Relaxed structures: GaAlN2

Biaxial strain was applied to GaAlN2 in the (001) plane. Positive strain is tensile. Indices refer to the conventional cell of the ordered crystal (Cm). On the hexagonal axes of the simpler crystal in which Al and Ga aren't told apart, (001) is of the type {10-11}. The atoms and the rest of the lattice relaxed, so that the only stress is the imposed one.

GaAlN2 (Cm), -2% biaxial strain in the (001) plane, relaxed in PBE (VASP):
{"group": "Cm", "cell": {"a": 11.419, "b": 3.11, "c": 7.614, "beta": 104.67}, "sites": [["Al", "2a", 0.0566, 0, 0.6084], ["Al", "2a", 0.1111, 0, 0.2248], ["Al", "2a", 0.277, 0.5, 0.5548], ["Ga", "2a", 0.2191, 0.5, 0.9422], ["Ga", "2a", 0.3882, 0, 0.2798], ["Ga", "2a", 0.4447, 0, 0.8865], ["N", "2a", 0.0953, 0.5, 0.0787], ["N", "2a", 0.1512, 0.5, 0.6781], ["N", "2a", 0.2587, 0, 0.4075], ["N", "2a", 0.319, 0, 0.0175], ["N", "2a", 0.4291, 0.5, 0.7274], ["N", "2a", 0.49, 0.5, 0.3543]]}

GaAlN2 (Cm), -1% biaxial strain in the (001) plane, relaxed in PBE (VASP):
{"group": "Cm", "cell": {"a": 11.536, "b": 3.141, "c": 7.568, "beta": 104.84}, "sites": [["Al", "2a", 0.0567, 0, 0.609], ["Al", "2a", 0.1111, 0, 0.2248], ["Al", "2a", 0.2769, 0.5, 0.5549], ["Ga", "2a", 0.2196, 0.5, 0.9431], ["Ga", "2a", 0.3886, 0, 0.2807], ["Ga", "2a", 0.4447, 0, 0.8866], ["N", "2a", 0.0957, 0.5, 0.079], ["N", "2a", 0.1505, 0.5, 0.677], ["N", "2a", 0.2589, 0, 0.4078], ["N", "2a", 0.3186, 0, 0.0165], ["N", "2a", 0.4292, 0.5, 0.7275], ["N", "2a", 0.4895, 0.5, 0.353]]}

GaAlN2 (Cm), +1% biaxial strain in the (001) plane, relaxed in PBE (VASP):
{"group": "Cm", "cell": {"a": 11.769, "b": 3.205, "c": 7.475, "beta": 105.19}, "sites": [["Al", "2a", 0.0569, 0, 0.61], ["Al", "2a", 0.1112, 0, 0.225], ["Al", "2a", 0.2766, 0.5, 0.5552], ["Ga", "2a", 0.2203, 0.5, 0.9446], ["Ga", "2a", 0.3893, 0, 0.2823], ["Ga", "2a", 0.4447, 0, 0.8869], ["N", "2a", 0.0964, 0.5, 0.0799], ["N", "2a", 0.1493, 0.5, 0.6747], ["N", "2a", 0.2595, 0, 0.4088], ["N", "2a", 0.3176, 0, 0.0143], ["N", "2a", 0.4295, 0.5, 0.7279], ["N", "2a", 0.4887, 0.5, 0.3504]]}

GaAlN2 (Cm), +2% biaxial strain in the (001) plane, relaxed in PBE (VASP):
{"group": "Cm", "cell": {"a": 11.885, "b": 3.237, "c": 7.429, "beta": 105.37}, "sites": [["Al", "2a", 0.0569, 0, 0.6105], ["Al", "2a", 0.1113, 0, 0.2251], ["Al", "2a", 0.2765, 0.5, 0.5554], ["Ga", "2a", 0.2207, 0.5, 0.9453], ["Ga", "2a", 0.3897, 0, 0.2831], ["Ga", "2a", 0.4447, 0, 0.887], ["N", "2a", 0.0967, 0.5, 0.0804], ["N", "2a", 0.1486, 0.5, 0.6735], ["N", "2a", 0.2598, 0, 0.4094], ["N", "2a", 0.3172, 0, 0.0132], ["N", "2a", 0.4297, 0.5, 0.7281], ["N", "2a", 0.4882, 0.5, 0.3491]]}

GaAlN2 (Cm), +2% biaxial strain in the (001) plane, other dimensions held, relaxed in PBE (VASP):
{"group": "Cm", "cell": {"a": 11.885, "b": 3.237, "c": 7.532, "beta": 105.3}, "sites": [["Al", "2a", 0.0568, 0, 0.6101], ["Al", "2a", 0.1112, 0, 0.2251], ["Al", "2a", 0.2765, 0.5, 0.5552], ["Ga", "2a", 0.2204, 0.5, 0.9447], ["Ga", "2a", 0.3894, 0, 0.2823], ["Ga", "2a", 0.4447, 0, 0.8869], ["N", "2a", 0.0965, 0.5, 0.08], ["N", "2a", 0.1492, 0.5, 0.6745], ["N", "2a", 0.2596, 0, 0.4089], ["N", "2a", 0.3176, 0, 0.0141], ["N", "2a", 0.4295, 0.5, 0.7279], ["N", "2a", 0.4887, 0.5, 0.3503]]}
